Relaxed structures: MnCoPdNi

In MnCoPdNi, every Ni atom was replaced by Fe, Cu or Pt. Each began in the structure of MnCoPdNi, and the atoms and the lattice relaxed within its symmetry.

MnCoPdNi (Pmm2), spin-polarized, relaxed in r2SCAN (VASP):
{"group": "Pmm2", "cell": {"a": 2.736, "b": 3.493, "c": 5.389}, "sites": [["Co", "1a", 0, 0, 0.0206], ["Mn", "1a", 0, 0, 0.4853], ["Ni", "1d", 0.5, 0.5, 0.2365], ["Pd", "1d", 0.5, 0.5, 0.7576]]}

MnCoPdFe (P4mm), spin-polarized, relaxed in PBE (Quantum ESPRESSO):
{"group": "P4mm", "cell": {"a": 2.906, "c": 6.207}, "sites": [["Co", "1a", 0, 0, 0.0295], ["Fe", "1b", 0.5, 0.5, 0.2334], ["Mn", "1a", 0, 0, 0.4836], ["Pd", "1b", 0.5, 0.5, 0.7535]]}

MnCoPdPt (Pmm2), spin-polarized, not the ground state, relaxed in PBE (Quantum ESPRESSO):
{"group": "Pmm2", "cell": {"a": 2.769, "b": 3.717, "c": 5.488}, "sites": [["Co", "1a", 0, 0, 0.0075], ["Mn", "1a", 0, 0, 0.4981], ["Pd", "1d", 0.5, 0.5, 0.7529], ["Pt", "1d", 0.5, 0.5, 0.2415]]}

MnCoPdPt (Pmm2), spin-polarized, not the ground state, relaxed in r2SCAN (VASP):
{"group": "Pmm2", "cell": {"a": 2.774, "b": 3.674, "c": 5.53}, "sites": [["Co", "1a", 0, 0, 0.0065], ["Mn", "1a", 0, 0, 0.499], ["Pd", "1d", 0.5, 0.5, 0.7541], ["Pt", "1d", 0.5, 0.5, 0.2405]]}

MnCoPdPt (Pmm2), held on the lattice of MnCoPdNi, spin-polarized, relaxed in PBE (Quantum ESPRESSO):
{"group": "Pmm2", "cell": {"a": 2.683, "b": 3.606, "c": 5.303}, "sites": [["Co", "1a", 0, 0, 0.0029], ["Mn", "1a", 0, 0, 0.5001], ["Pd", "1d", 0.5, 0.5, 0.7529], ["Pt", "1d", 0.5, 0.5, 0.244]]}
